Relaxed structures: TiO2

A uniaxial stress strained TiO2 along [010]. Positive strain is tensile. The atoms and the rest of the lattice relaxed, so that the only stress is the imposed one.

TiO2 (C2/m), -1% uniaxial strain along [010], relaxed in r2SCAN (VASP):
{"group": "C2/m", "cell": {"a": 12.266, "b": 3.706, "c": 6.577, "beta": 107.13}, "sites": [["O", "4i", 0.0582, 0, 0.3709], ["O", "4i", 0.1319, 0, 0.0036], ["O", "4i", 0.1396, 0.5, 0.7066], ["O", "4i", 0.2363, 0.5, 0.3485], ["Ti", "4i", 0.1004, 0, 0.7097], ["Ti", "4i", 0.1935, 0, 0.2831]]}

TiO2 (C2/m), -1% uniaxial strain along [010], relaxed in PBEsol (GPAW):
{"group": "C2/m", "cell": {"a": 12.24, "b": 3.702, "c": 6.557, "beta": 107.1}, "sites": [["O", "4i", 0.058, 0, 0.3705], ["O", "4i", 0.1322, 0, 0.0034], ["O", "4i", 0.1397, 0.5, 0.7064], ["O", "4i", 0.2364, 0.5, 0.3494], ["Ti", "4i", 0.1007, 0, 0.7087], ["Ti", "4i", 0.1937, 0, 0.2835]]}

TiO2 (C2/m), -2% uniaxial strain along [010], relaxed in r2SCAN (VASP):
{"group": "C2/m", "cell": {"a": 12.324, "b": 3.669, "c": 6.594, "beta": 107.28}, "sites": [["O", "4i", 0.0579, 0, 0.3712], ["O", "4i", 0.1305, 0, 0.0035], ["O", "4i", 0.141, 0.5, 0.7081], ["O", "4i", 0.2363, 0.5, 0.3493], ["Ti", "4i", 0.1, 0, 0.7102], ["Ti", "4i", 0.192, 0, 0.2826]]}

TiO2 (C2/m), -2% uniaxial strain along [010], relaxed in PBEsol (GPAW):
{"group": "C2/m", "cell": {"a": 12.297, "b": 3.665, "c": 6.574, "beta": 107.26}, "sites": [["O", "4i", 0.0577, 0, 0.3709], ["O", "4i", 0.1306, 0, 0.0032], ["O", "4i", 0.1412, 0.5, 0.7081], ["O", "4i", 0.2365, 0.5, 0.3502], ["Ti", "4i", 0.1004, 0, 0.7092], ["Ti", "4i", 0.1922, 0, 0.2828]]}

TiO2 (C2/m), -3% uniaxial strain along [010], relaxed in r2SCAN (VASP):
{"group": "C2/m", "cell": {"a": 12.386, "b": 3.631, "c": 6.612, "beta": 107.47}, "sites": [["O", "4i", 0.0575, 0, 0.3717], ["O", "4i", 0.1288, 0, 0.0034], ["O", "4i", 0.1426, 0.5, 0.71], ["O", "4i", 0.2362, 0.5, 0.3501], ["Ti", "4i", 0.0996, 0, 0.7108], ["Ti", "4i", 0.1905, 0, 0.282]]}

TiO2 (C2/m), -3% uniaxial strain along [010], relaxed in PBEsol (GPAW):
{"group": "C2/m", "cell": {"a": 12.36, "b": 3.627, "c": 6.592, "beta": 107.45}, "sites": [["O", "4i", 0.0574, 0, 0.3715], ["O", "4i", 0.1287, 0, 0.0031], ["O", "4i", 0.1429, 0.5, 0.7102], ["O", "4i", 0.2365, 0.5, 0.351], ["Ti", "4i", 0.1, 0, 0.7098], ["Ti", "4i", 0.1906, 0, 0.2821]]}

TiO2 (C2/m), -3% uniaxial strain along [010], other dimensions held, relaxed in r2SCAN (VASP):
{"group": "C2/m", "cell": {"a": 12.213, "b": 3.631, "c": 6.56, "beta": 106.99}, "sites": [["O", "4i", 0.0585, 0, 0.3731], ["O", "4i", 0.128, 0, 0.0031], ["O", "4i", 0.1411, 0.5, 0.7101], ["O", "4i", 0.2361, 0.5, 0.3495], ["Ti", "4i", 0.0997, 0, 0.7105], ["Ti", "4i", 0.1915, 0, 0.2816]]}

TiO2 (C2/m), -3% uniaxial strain along [010], other dimensions held, relaxed in PBEsol (GPAW):
{"group": "C2/m", "cell": {"a": 12.185, "b": 3.627, "c": 6.539, "beta": 106.95}, "sites": [["O", "4i", 0.0583, 0, 0.3729], ["O", "4i", 0.1279, 0, 0.0029], ["O", "4i", 0.1414, 0.5, 0.7105], ["O", "4i", 0.2363, 0.5, 0.3506], ["Ti", "4i", 0.1001, 0, 0.7096], ["Ti", "4i", 0.1916, 0, 0.2818]]}
